Relaxed structures: Fe5CoNi4

Films of Fe5CoNi4 with (110) faces were cut to different thicknesses. Each has the bulk's composition, and bare surfaces. Indices refer to the conventional cell of the ordered crystal (P2/m). On the tetragonal axes of the simpler crystal in which Co and Ni aren't told apart, (110) is of the type {523}. The in-plane lattice was held at the bulk's, and all atoms relaxed.

The (110) surface of Fe5CoNi4 (P2/m), 4.3 Å film, spin-polarized, relaxed in PBEsol:
20
Lattice="10.2367 0.0003 0 -0.6521 4.9229 0 0 0 16.8391" pbc="T T F"
Ni 7.205 0.225 6.71
Fe 6.924 2.711 6.668
Fe 0.888 2.009 7.05
Ni 0.469 4.453 7.049
Fe 5.132 1.166 7.346
Co 4.876 3.599 7.445
Ni 8.983 2.903 7.74
Fe 9.295 0.458 7.775
Fe 2.655 4.577 7.972
Ni 3.033 2.13 8.076
Ni 7.204 1.56 8.763
Fe 6.929 4.036 8.867
Ni 1.254 0.787 9.099
Fe 0.942 3.232 9.064
Co 5.36 0.091 9.394
Fe 5.105 2.524 9.493
Fe 9.349 1.681 9.789
Ni 9.115 4.16 9.79
Ni 3.032 3.465 10.129
Fe 3.313 0.979 10.171

The (110) surface of Fe5CoNi4 (P2/m), 6.4 Å film, spin-polarized, relaxed in PBEsol:
30
Lattice="10.2367 0.0003 0 -0.6521 4.9229 0 0 0 18.9702" pbc="T T F"
Ni 7.189 0.273 6.643
Fe 6.932 2.771 6.658
Fe 0.932 1.982 7.004
Ni 0.49 4.424 7
Fe 5.125 1.212 7.397
Co 4.802 3.69 7.41
Fe 9.31 0.444 7.74
Ni 9.036 2.894 7.773
Ni 3.015 2.196 8.113
Fe 2.649 4.649 8.064
Ni 7.249 1.49 8.706
Fe 6.924 3.954 8.73
Ni 1.21 0.746 9.049
Fe 0.896 3.212 9.052
Fe 5.118 2.46 9.485
Co 4.792 4.921 9.485
Fe 9.341 1.708 9.918
Ni 9.027 4.174 9.921
Fe 3.313 0.966 10.24
Ni 2.988 3.43 10.265
Fe 7.588 0.271 10.906
Ni 7.221 2.724 10.857
Ni 1.201 2.026 11.197
Fe 0.927 4.476 11.23
Co 5.435 1.23 11.56
Fe 5.112 3.708 11.573
Ni 9.747 0.496 11.97
Fe 9.305 2.938 11.966
Fe 3.305 2.149 12.312
Ni 3.047 4.647 12.328

The (110) surface of Fe5CoNi4 (P2/m), 8.5 Å film, spin-polarized, relaxed in PBEsol:
40
Lattice="10.2367 0.0003 0 -0.6521 4.9229 0 0 0 21.1012" pbc="T T F"
Ni 7.179 0.241 6.622
Fe 6.939 2.733 6.619
Fe 0.944 1.962 7.001
Ni 0.502 4.413 7.011
Fe 5.117 1.186 7.379
Co 4.809 3.653 7.409
Fe 9.308 0.445 7.722
Ni 9.038 2.895 7.764
Ni 3.022 2.186 8.144
Fe 2.65 4.636 8.079
Ni 7.241 1.489 8.668
Fe 6.921 3.945 8.697
Ni 1.215 0.744 9.052
Fe 0.898 3.203 9.064
Co 5.421 0.002 9.458
Fe 5.131 2.452 9.515
Fe 9.343 1.713 9.908
Ni 9.022 4.188 9.91
Fe 3.341 0.976 10.284
Ni 2.988 3.438 10.283
Fe 7.548 0.251 10.817
Ni 7.248 2.712 10.818
Ni 1.215 1.962 11.191
Fe 0.894 4.437 11.194
Co 5.468 1.225 11.644
Fe 5.106 3.698 11.586
Ni 9.674 0.483 12.049
Fe 9.339 2.947 12.037
Fe 3.316 2.205 12.404
Ni 2.996 4.661 12.433
Fe 7.586 1.513 13.023
Ni 7.214 3.964 12.957
Ni 1.199 3.255 13.337
Fe 1.581 0.782 13.379
Fe 5.772 0.041 13.722
Co 5.428 2.497 13.692
Ni 9.735 1.737 14.09
Fe 9.292 4.188 14.1
Ni 3.71 0.986 14.479
Fe 3.297 3.417 14.482
